Crystal record: LiNbRhAl (F-43m)

The starting structure is a calculated one from the Open Quantum Materials Database.

How was it computed?
Our DFT code relaxed the cell in HSE06, with our DFT code's soft PAW datasets, plane waves to 420 eV, Gaussian smearing of 0.02 eV. That geometry also served for RPA@r2SCAN (VASP). A copy was also relaxed with r2SCAN (our DFT code).

Computing times, on virtual CPUs of a shared AMD EPYC server
Method | k-points | One run
HSE06 (our DFT code) | 9×9×9 | 29 s on 4 CPUs
r2SCAN (our DFT code) | 9×9×9 | 16 s on 1 CPU
MS0 (VASP) | 9×9×9 | not given
rSCAN (GPAW) | 9×9×9 | not given
r2SCAN0 (our DFT code) | 4×4×4 | 26 s on 1 CPU
RPA@r2SCAN (VASP) | n/a | not given
One run is the wall time to compute the 4-atom cell from scratch, at fixed geometry with those k-points, plus any analysis of its bands, orbitals and charges, which differs between methods. Semilocal runs correct the energies, forces and stresses of r2SCAN0 (our DFT code) for a coarse k-mesh, and a single run's time leaves them out. The RPA's time for a cell covers about twenty starts of its program, on the primitive cell and several k-meshes, which count as one run.

The RPA's numerical error is about 5 meV per atom in a crystal with a clear gap and 15 in one without, or at times three times that, so it doesn't resolve smaller differences.

Where are the atoms?
The crystal is cubic (F-43m). Its primitive cell in POSCAR format:
LiNbRhAl
1.0
0 3.0475 3.0475
3.0475 0 3.0475
3.0475 3.0475 0
Li Al Nb Rh
1 1 1 1
Direct
0 0 0
0.25 0.25 0.25
0.75 0.75 0.75
0.5 0.5 0.5

What does the calculation predict?
Property | Method and value
Band gap (eV) | HSE06 gives 0.61, r2SCAN gives 0.29
Formation energy (eV/atom) | HSE06 gives −0.699, r2SCAN gives −0.610, RPA@r2SCAN gives −0.567
Volume per atom (Å³) | HSE06 gives 14.15, r2SCAN gives 14.35
Bulk modulus (GPa) | HSE06 gives 168, r2SCAN gives 161
Shear modulus (GPa) | HSE06 gives 96, r2SCAN gives 91
Debye temperature from elasticity (K) | HSE06 gives 518, r2SCAN gives 503

In HSE06 the gap is indirect. r2SCAN0 typically makes a semiconductor's gap 0.7 eV too wide. The hybrid r2SCAN0 in our DFT code disagrees on the band gap, giving 1.38 eV.

What is known of its stability?
At 0 K, PBEsol in our DFT code finds no imaginary vibration at the zone centre.